Relaxed structures: W2Mo2Se3Te5

The amount of V in W2Mo2Se3Te5 was varied, by putting it in place of one W atom (next to 6 Se) in cells of 36 and 24 atoms. In each cell the atoms and the lattice relaxed.

V substituting for W (next to 6 Se) in W2Mo2Se3Te5 (P3m1), 16.7% V, relaxed in rev-vdW-DF2 (VASP):
{"group": "P31m", "cell": {"a": 5.979, "c": 27.147}, "sites": [["Mo", "3c", 0, 0.3336, 0.8904], ["Mo", "3c", 0, 0.3338, 0.3647], ["Se", "1a", 0, 0, 0.9494], ["Se", "2b", "1/3", "2/3", 0.9496], ["Se", "3c", 0, 0.3282, 0.1798], ["Se", "3c", 0, 0.3282, 0.0622], ["Te", "1a", 0, 0, 0.2969], ["Te", "1a", 0, 0, 0.4327], ["Te", "1a", 0, 0, 0.8218], ["Te", "2b", "1/3", "2/3", 0.2966], ["Te", "2b", "1/3", "2/3", 0.4328], ["Te", "2b", "1/3", "2/3", 0.8218], ["Te", "3c", 0, 0.3333, 0.5586], ["Te", "3c", 0, 0.3333, 0.6954], ["V", "1a", 0, 0, 0.1211], ["W", "1a", 0, 0, 0.6271], ["W", "2b", "1/3", "2/3", 0.1211], ["W", "2b", "1/3", "2/3", 0.6271]]}
